Relaxed structures: VTaCSi

In VTaCSi, one C atom in 8 (next to 6 V) was replaced by B, N or O. All runs used one cell of 32 atoms, in which the atoms and the lattice relaxed.

VTaCSi (P-3m1), relaxed in rMS-RPBEl (VASP):
{"group": "P-3m1", "cell": {"a": 3.076, "c": 12.228}, "sites": [["C", "1a", 0, 0, 0], ["C", "1b", 0, 0, 0.5], ["Si", "2d", "1/3", "2/3", 0.7658], ["Ta", "2d", "1/3", "2/3", 0.3978], ["V", "2d", "1/3", "2/3", 0.0876]]}

VTaCSi (P-3m1), relaxed in HSE06 (our DFT code):
{"group": "P-3m1", "cell": {"a": 3.073, "c": 12.04}, "sites": [["C", "1a", 0, 0, 0], ["C", "1b", 0, 0, 0.5], ["Si", "2d", "1/3", "2/3", 0.7675], ["Ta", "2d", "1/3", "2/3", 0.397], ["V", "2d", "1/3", "2/3", 0.0877]]}

B substituting for C (next to 6 V) in VTaCSi (P-3m1), 1 in 8, relaxed in r2SCAN (our DFT code):
{"group": "P-3m1", "cell": {"a": 6.188, "c": 12.099}, "sites": [["B", "1a", 0, 0, 0], ["C", "1b", 0, 0, 0.5], ["C", "3e", 0, 0.5, 0], ["C", "3f", 0, 0.5, 0.5], ["Si", "2d", "1/3", "2/3", 0.7658], ["Si", "6i", 0.1669, 0.3339, 0.2342], ["Ta", "2d", "1/3", "2/3", 0.3977], ["Ta", "6i", 0.1665, 0.333, 0.6031], ["V", "2d", "1/3", "2/3", 0.0876], ["V", "6i", 0.1695, 0.339, 0.9098]]}

B substituting for C (next to 6 V) in VTaCSi (P-3m1), 1 in 8, relaxed in PBEsol (our DFT code):
{"group": "P-3m1", "cell": {"a": 6.133, "c": 12.143}, "sites": [["B", "1a", 0, 0, 0], ["C", "1b", 0, 0, 0.5], ["C", "3e", 0, 0.5, 0], ["C", "3f", 0, 0.5, 0.5], ["Si", "2d", "1/3", "2/3", 0.7657], ["Si", "6i", 0.1671, 0.3342, 0.2339], ["Ta", "2d", "1/3", "2/3", 0.3984], ["Ta", "6i", 0.1665, 0.3331, 0.6025], ["V", "2d", "1/3", "2/3", 0.0861], ["V", "6i", 0.1698, 0.3395, 0.9109]]}

B substituting for C (next to 6 V) in VTaCSi (P-3m1), 1 in 8, relaxed in rMS-RPBEl (VASP):
{"group": "P-3m1", "cell": {"a": 6.172, "c": 12.195}, "sites": [["B", "1a", 0, 0, 0], ["C", "1b", 0, 0, 0.5], ["C", "3e", 0, 0.5, 0], ["C", "3f", 0, 0.5, 0.5], ["Si", "2d", "1/3", "2/3", 0.765], ["Si", "6i", 0.1674, 0.3348, 0.2348], ["Ta", "2d", "1/3", "2/3", 0.3989], ["Ta", "6i", 0.1665, 0.3329, 0.6023], ["V", "2d", "1/3", "2/3", 0.0869], ["V", "6i", 0.1695, 0.339, 0.9092]]}

B substituting for C (next to 6 V) in VTaCSi (P-3m1), 1 in 8, relaxed in HSE06 (our DFT code):
{"group": "P-3m1", "cell": {"a": 6.158, "c": 12.049}, "sites": [["B", "1a", 0, 0, 0], ["C", "1b", 0, 0, 0.5], ["C", "3e", 0, 0.5, 0], ["C", "3f", 0, 0.5, 0.5], ["Si", "2d", "1/3", "2/3", 0.7673], ["Si", "6i", 0.1669, 0.3338, 0.2328], ["Ta", "2d", "1/3", "2/3", 0.3977], ["Ta", "6i", 0.1665, 0.333, 0.6031], ["V", "2d", "1/3", "2/3", 0.0876], ["V", "6i", 0.1696, 0.3392, 0.9101]]}

N substituting for C (next to 6 V) in VTaCSi (P-3m1), 1 in 8, relaxed in r2SCAN (our DFT code):
{"group": "P-3m1", "cell": {"a": 6.164, "c": 12.123}, "sites": [["C", "1b", 0, 0, 0.5], ["C", "3e", 0, 0.5, 0], ["C", "3f", 0, 0.5, 0.5], ["N", "1a", 0, 0, 0], ["Si", "2d", "1/3", "2/3", 0.7663], ["Si", "6i", 0.1661, 0.3322, 0.2336], ["Ta", "2d", "1/3", "2/3", 0.3964], ["Ta", "6i", 0.1668, 0.3335, 0.6028], ["V", "2d", "1/3", "2/3", 0.0885], ["V", "6i", 0.1665, 0.3329, 0.9134]]}

N substituting for C (next to 6 V) in VTaCSi (P-3m1), 1 in 8, relaxed in PBEsol (our DFT code):
{"group": "P-3m1", "cell": {"a": 6.101, "c": 12.193}, "sites": [["C", "1b", 0, 0, 0.5], ["C", "3e", 0, 0.5, 0], ["C", "3f", 0, 0.5, 0.5], ["N", "1a", 0, 0, 0], ["Si", "2d", "1/3", "2/3", 0.7669], ["Si", "6i", 0.1661, 0.3323, 0.2332], ["Ta", "2d", "1/3", "2/3", 0.397], ["Ta", "6i", 0.1667, 0.3334, 0.6024], ["V", "2d", "1/3", "2/3", 0.0874], ["V", "6i", 0.1662, 0.3324, 0.9147]]}

N substituting for C (next to 6 V) in VTaCSi (P-3m1), 1 in 8, relaxed in rMS-RPBEl (VASP):
{"group": "P-3m1", "cell": {"a": 6.142, "c": 12.242}, "sites": [["C", "1b", 0, 0, 0.5], ["C", "3e", 0, 0.5, 0], ["C", "3f", 0, 0.5, 0.5], ["N", "1a", 0, 0, 0], ["Si", "2d", "1/3", "2/3", 0.7658], ["Si", "6i", 0.1664, 0.3329, 0.234], ["Ta", "2d", "1/3", "2/3", 0.3975], ["Ta", "6i", 0.1667, 0.3334, 0.602], ["V", "2d", "1/3", "2/3", 0.0879], ["V", "6i", 0.1664, 0.3328, 0.9133]]}

N substituting for C (next to 6 V) in VTaCSi (P-3m1), 1 in 8, relaxed in HSE06 (our DFT code):
{"group": "P-3m1", "cell": {"a": 6.149, "c": 12.022}, "sites": [["C", "1b", 0, 0, 0.5], ["C", "3e", 0, 0.5, 0], ["C", "3f", 0, 0.5, 0.5], ["N", "1a", 0, 0, 0], ["Si", "2d", "1/3", "2/3", 0.7674], ["Si", "6i", 0.1662, 0.3325, 0.2324], ["Ta", "2d", "1/3", "2/3", 0.3965], ["Ta", "6i", 0.1668, 0.3335, 0.6028], ["V", "2d", "1/3", "2/3", 0.0876], ["V", "6i", 0.1663, 0.3327, 0.9141]]}

O substituting for C (next to 6 V) in VTaCSi (P-3m1), 1 in 8, relaxed in r2SCAN (our DFT code):
{"group": "P-3m1", "cell": {"a": 6.203, "c": 12.024}, "sites": [["C", "1b", 0, 0, 0.5], ["C", "3e", 0, 0.5, 0], ["C", "3f", 0, 0.5, 0.5], ["O", "1a", 0, 0, 0], ["Si", "2d", "1/3", "2/3", 0.7663], ["Si", "6i", 0.1643, 0.3286, 0.2335], ["Ta", "2d", "1/3", "2/3", 0.3957], ["Ta", "6i", 0.1669, 0.3338, 0.6026], ["V", "2d", "1/3", "2/3", 0.0907], ["V", "6i", 0.1721, 0.3441, 0.9132]]}

O substituting for C (next to 6 V) in VTaCSi (P-3m1), 1 in 8, relaxed in PBEsol (our DFT code):
{"group": "P-3m1", "cell": {"a": 6.121, "c": 12.149}, "sites": [["C", "1b", 0, 0, 0.5], ["C", "3e", 0, 0.5, 0], ["C", "3f", 0, 0.5, 0.5], ["O", "1a", 0, 0, 0], ["Si", "2d", "1/3", "2/3", 0.7665], ["Si", "6i", 0.165, 0.33, 0.2331], ["Ta", "2d", "1/3", "2/3", 0.3969], ["Ta", "6i", 0.1667, 0.3334, 0.6021], ["V", "2d", "1/3", "2/3", 0.0887], ["V", "6i", 0.1702, 0.3405, 0.9144]]}

O substituting for C (next to 6 V) in VTaCSi (P-3m1), 1 in 8, relaxed in rMS-RPBEl (VASP):
{"group": "P-3m1", "cell": {"a": 6.168, "c": 12.191}, "sites": [["C", "1b", 0, 0, 0.5], ["C", "3e", 0, 0.5, 0], ["C", "3f", 0, 0.5, 0.5], ["O", "1a", 0, 0, 0], ["Si", "2d", "1/3", "2/3", 0.7655], ["Si", "6i", 0.1646, 0.3292, 0.234], ["Ta", "2d", "1/3", "2/3", 0.3971], ["Ta", "6i", 0.1668, 0.3335, 0.6016], ["V", "2d", "1/3", "2/3", 0.0906], ["V", "6i", 0.1705, 0.341, 0.9135]]}

O substituting for C (next to 6 V) in VTaCSi (P-3m1), 1 in 8, relaxed in HSE06 (our DFT code):
{"group": "P-3m1", "cell": {"a": 6.201, "c": 11.893}, "sites": [["C", "1b", 0, 0, 0.5], ["C", "3e", 0, 0.5, 0], ["C", "3f", 0, 0.5, 0.5], ["O", "1a", 0, 0, 0], ["Si", "2d", "1/3", "2/3", 0.7684], ["Si", "6i", 0.164, 0.3279, 0.2322], ["Ta", "2d", "1/3", "2/3", 0.3954], ["Ta", "6i", 0.1671, 0.3342, 0.6027], ["V", "2d", "1/3", "2/3", 0.0905], ["V", "6i", 0.1731, 0.3462, 0.9142]]}
